Relaxed structures: GeSi4C4Sn

A uniaxial stress strained GeSi4C4Sn along [001]. Positive strain is tensile. Indices refer to the conventional cell of the ordered crystal (I-4). The atoms and the rest of the lattice relaxed, so that the only stress is the imposed one.

GeSi4C4Sn (I-4), relaxed in vdW-DF2 (VASP):
{"group": "I-4", "cell": {"a": 7.599, "c": 4.864}, "sites": [["C", "8g", 0.1079, 0.7883, 0.2883], ["Ge", "2d", 0, 0.5, 0.75], ["Si", "8g", 0.1126, 0.2842, 0.4599], ["Sn", "2a", 0, 0, 0]]}

GeSi4C4Sn (I-4), -0.75% uniaxial strain along [001], relaxed in r2SCAN (our DFT code):
{"group": "I-4", "cell": {"a": 7.444, "c": 4.72}, "sites": [["C", "8g", 0.1069, 0.7902, 0.2851], ["Ge", "2d", 0, 0.5, 0.75], ["Si", "8g", 0.1133, 0.2837, 0.4598], ["Sn", "2a", 0, 0, 0]]}

GeSi4C4Sn (I-4), -0.75% uniaxial strain along [001], relaxed in PBEsol (our DFT code):
{"group": "I-4", "cell": {"a": 7.43, "c": 4.716}, "sites": [["C", "8g", 0.1068, 0.7905, 0.2853], ["Ge", "2d", 0, 0.5, 0.75], ["Si", "8g", 0.1141, 0.2831, 0.4586], ["Sn", "2a", 0, 0, 0]]}

GeSi4C4Sn (I-4), -0.75% uniaxial strain along [001], relaxed in vdW-DF2 (VASP):
{"group": "I-4", "cell": {"a": 7.612, "c": 4.827}, "sites": [["C", "8g", 0.1079, 0.7884, 0.2883], ["Ge", "2d", 0, 0.5, 0.75], ["Si", "8g", 0.1126, 0.2841, 0.46], ["Sn", "2a", 0, 0, 0]]}

GeSi4C4Sn (I-4), +0.75% uniaxial strain along [001], relaxed in r2SCAN (our DFT code):
{"group": "I-4", "cell": {"a": 7.414, "c": 4.792}, "sites": [["C", "8g", 0.107, 0.7903, 0.285], ["Ge", "2d", 0, 0.5, 0.75], ["Si", "8g", 0.1134, 0.2838, 0.4598], ["Sn", "2a", 0, 0, 0]]}

GeSi4C4Sn (I-4), +0.75% uniaxial strain along [001], relaxed in PBEsol (our DFT code):
{"group": "I-4", "cell": {"a": 7.399, "c": 4.788}, "sites": [["C", "8g", 0.1068, 0.7906, 0.2852], ["Ge", "2d", 0, 0.5, 0.75], ["Si", "8g", 0.1142, 0.2832, 0.4585], ["Sn", "2a", 0, 0, 0]]}

GeSi4C4Sn (I-4), +0.75% uniaxial strain along [001], relaxed in vdW-DF2 (VASP):
{"group": "I-4", "cell": {"a": 7.586, "c": 4.9}, "sites": [["C", "8g", 0.1079, 0.7883, 0.2883], ["Ge", "2d", 0, 0.5, 0.75], ["Si", "8g", 0.1126, 0.2843, 0.4598], ["Sn", "2a", 0, 0, 0]]}

GeSi4C4Sn (I-4), +1.5% uniaxial strain along [001], relaxed in r2SCAN (our DFT code):
{"group": "I-4", "cell": {"a": 7.4, "c": 4.827}, "sites": [["C", "8g", 0.107, 0.7902, 0.285], ["Ge", "2d", 0, 0.5, 0.75], ["Si", "8g", 0.1135, 0.2839, 0.4598], ["Sn", "2a", 0, 0, 0]]}

GeSi4C4Sn (I-4), +1.5% uniaxial strain along [001], relaxed in PBEsol (our DFT code):
{"group": "I-4", "cell": {"a": 7.384, "c": 4.823}, "sites": [["C", "8g", 0.1069, 0.7906, 0.2852], ["Ge", "2d", 0, 0.5, 0.75], ["Si", "8g", 0.1142, 0.2833, 0.4585], ["Sn", "2a", 0, 0, 0]]}

GeSi4C4Sn (I-4), +1.5% uniaxial strain along [001], relaxed in vdW-DF2 (VASP):
{"group": "I-4", "cell": {"a": 7.574, "c": 4.937}, "sites": [["C", "8g", 0.1079, 0.7882, 0.2884], ["Ge", "2d", 0, 0.5, 0.75], ["Si", "8g", 0.1127, 0.2844, 0.4597], ["Sn", "2a", 0, 0, 0]]}

GeSi4C4Sn (I-4), +1.5% uniaxial strain along [001], other dimensions held, relaxed in r2SCAN (our DFT code):
{"group": "I-4", "cell": {"a": 7.429, "c": 4.827}, "sites": [["C", "8g", 0.107, 0.7902, 0.285], ["Ge", "2d", 0, 0.5, 0.75], ["Si", "8g", 0.1133, 0.2839, 0.4599], ["Sn", "2a", 0, 0, 0]]}

GeSi4C4Sn (I-4), +1.5% uniaxial strain along [001], other dimensions held, relaxed in PBEsol (our DFT code):
{"group": "I-4", "cell": {"a": 7.414, "c": 4.823}, "sites": [["C", "8g", 0.1069, 0.7905, 0.2852], ["Ge", "2d", 0, 0.5, 0.75], ["Si", "8g", 0.1141, 0.2833, 0.4586], ["Sn", "2a", 0, 0, 0]]}

GeSi4C4Sn (I-4), +1.5% uniaxial strain along [001], other dimensions held, relaxed in vdW-DF2 (VASP):
{"group": "I-4", "cell": {"a": 7.599, "c": 4.937}, "sites": [["C", "8g", 0.1079, 0.7882, 0.2884], ["Ge", "2d", 0, 0.5, 0.75], ["Si", "8g", 0.1126, 0.2844, 0.4598], ["Sn", "2a", 0, 0, 0]]}
